Orthorhombic ZrPtSi2 from first principles

The starting structure is a calculated one from the Alexandria database (agm002240788).

Our DFT code relaxed the cell in r2SCAN, with our DFT code's soft PAW datasets, plane waves to 500 eV, Gaussian smearing of 0.1 eV. A copy was also relaxed with PBEsol (our DFT code) and the machine-learned potential MACE-MPA-0.

Computing times, on virtual CPUs of a shared AMD EPYC server
Method | k-points | One run
r2SCAN (our DFT code) | 10×9×10 | 85 s on 1 CPU
r2SCAN (VASP) | 10×9×10 | not given
PBEsol (our DFT code) | 10×9×10 | 67 s on 1 CPU
MS-B86bl (VASP) | 10×9×10 | not given
r2SCAN+SOC (our DFT code) | 10×9×10 | 98 s on 2 CPUs
HSE06 (our DFT code) | 10×9×10 | 65 s on 16 CPUs
HISS (our DFT code) | 10×9×10 | 39 s on 16 CPUs
MACE-MPA-0 | n/a | under 1 s on 1 CPU
One run is the wall time to compute the 8-atom cell from scratch, at fixed geometry with those k-points, plus any analysis of its bands, orbitals and charges, which differs between methods.

The density of states is a broadened average over interpolated bands, and can be 20% or more from the value at the Fermi level itself.

data_ZrPtSi2
_symmetry_space_group_name_H-M 'Cmcm'
_symmetry_Int_Tables_number 63
_cell_length_a 3.76
_cell_length_b 17.848
_cell_length_c 3.916
_cell_angle_alpha 90
_cell_angle_beta 90
_cell_angle_gamma 90
loop_
_atom_site_label
_atom_site_fract_x
_atom_site_fract_y
_atom_site_fract_z
Si1 0 0.536 0.25
Si2 0 0.2526 0.25
Zr1 0 0.0811 0.75
Pt1 0 0.6677 0.25

At 0 K, PBEsol finds no imaginary vibration at the zone centre.

Property | r2SCAN | PBEsol | MACE-MPA-0
Formation energy (eV/atom) | −0.889 | −0.906 | −0.822
Volume per atom (Å³) | 16.42 | 16.18 | 16.58
Bulk modulus (GPa) | n/a | 170 | 156
Density of states at E_F (states/eV per atom) | 0.17 | 0.19 | n/a
Shear modulus (GPa) | n/a | 76 | 47
Debye temperature from elasticity (K) | n/a | 386 | 307
Highest phonon at Γ (cm⁻¹) | n/a | 475 | 432

It has no band gap in r2SCAN. It has none in HSE06 or HISS either.